Relaxed structures: Ti3Si

In Ti3Si, every Si atom was replaced by Ga, Ge or Sn. Each began in the structure of Ti3Si, and the atoms and the lattice relaxed within its symmetry.

Ti3Si (Cmcm), relaxed in optB88-vdW (VASP):
{"group": "Cmcm", "cell": {"a": 5.769, "b": 9.516, "c": 4.515}, "sites": [["Si", "4c", 0, 0.3323, 0.25], ["Ti", "4c", 0, 0.1568, 0.75], ["Ti", "8g", 0.2367, 0.407, 0.75]]}

Ti3Si (Cmcm), relaxed in mBEEF (VASP):
{"group": "Cmcm", "cell": {"a": 5.752, "b": 9.502, "c": 4.499}, "sites": [["Si", "4c", 0, 0.3331, 0.25], ["Ti", "4c", 0, 0.1573, 0.75], ["Ti", "8g", 0.2388, 0.4064, 0.75]]}

Ti3Ga (P63/mmc), relaxed in HSE06 (our DFT code):
{"group": "P6_3/mmc", "cell": {"a": 5.689, "c": 4.602}, "sites": [["Ga", "2d", "1/3", "2/3", 0.75], ["Ti", "6h", 0.1712, 0.3425, 0.25]]}

Ti3Ge (Cmcm), relaxed in optB88-vdW (VASP):
{"group": "Cmcm", "cell": {"a": 6.059, "b": 9.207, "c": 4.604}, "sites": [["Ge", "4c", 0, 0.328, 0.25], ["Ti", "4c", 0, 0.1298, 0.75], ["Ti", "8g", 0.224, 0.4039, 0.75]]}

Ti3Ge (Cmcm), relaxed in mBEEF (VASP):
{"group": "Cmcm", "cell": {"a": 6.106, "b": 9.138, "c": 4.55}, "sites": [["Ge", "4c", 0, 0.329, 0.25], ["Ti", "4c", 0, 0.1281, 0.75], ["Ti", "8g", 0.2228, 0.4014, 0.75]]}

Ti3Ge (Cmcm), relaxed in r2SCAN+rVV10 (our DFT code):
{"group": "Cmcm", "cell": {"a": 6.067, "b": 9.178, "c": 4.552}, "sites": [["Ge", "4c", 0, 0.3283, 0.25], ["Ti", "4c", 0, 0.1302, 0.75], ["Ti", "8g", 0.223, 0.4029, 0.75]]}

Ti3Sn (Cmcm), relaxed in HSE06 (our DFT code):
{"group": "Cmcm", "cell": {"a": 5.926, "b": 10.043, "c": 4.738}, "sites": [["Sn", "4c", 0, 0.3341, 0.25], ["Ti", "4c", 0, 0.1593, 0.75], ["Ti", "8g", 0.25, 0.0868, 0.25]]}

Ti3Ga (Cmcm), held on the lattice of Ti3Si, relaxed in r2SCAN (our DFT code):
{"group": "Cmcm", "cell": {"a": 5.781, "b": 9.513, "c": 4.495}, "sites": [["Ga", "4c", 0, 0.3323, 0.25], ["Ti", "4c", 0, 0.1624, 0.75], ["Ti", "8g", 0.2391, 0.4117, 0.75]]}

Ti3Ga (Cmcm), held on the lattice of Ti3Si, relaxed in PBEsol (our DFT code):
{"group": "Cmcm", "cell": {"a": 5.715, "b": 9.461, "c": 4.468}, "sites": [["Ga", "4c", 0, 0.3324, 0.25], ["Ti", "4c", 0, 0.1629, 0.75], ["Ti", "8g", 0.2404, 0.4122, 0.75]]}

Ti3Ga (Cmcm), held on the lattice of Ti3Si, relaxed in r2SCAN+rVV10 (our DFT code):
{"group": "Cmcm", "cell": {"a": 5.779, "b": 9.473, "c": 4.487}, "sites": [["Ga", "4c", 0, 0.3323, 0.25], ["Ti", "4c", 0, 0.1617, 0.75], ["Ti", "8g", 0.2388, 0.4115, 0.75]]}

Ti3Ga (Cmcm), held on the lattice of Ti3Si, relaxed in HSE06 (our DFT code):
{"group": "Cmcm", "cell": {"a": 5.73, "b": 9.535, "c": 4.485}, "sites": [["Ga", "4c", 0, 0.3327, 0.25], ["Ti", "4c", 0, 0.1655, 0.75], ["Ti", "8g", 0.2402, 0.4124, 0.75]]}
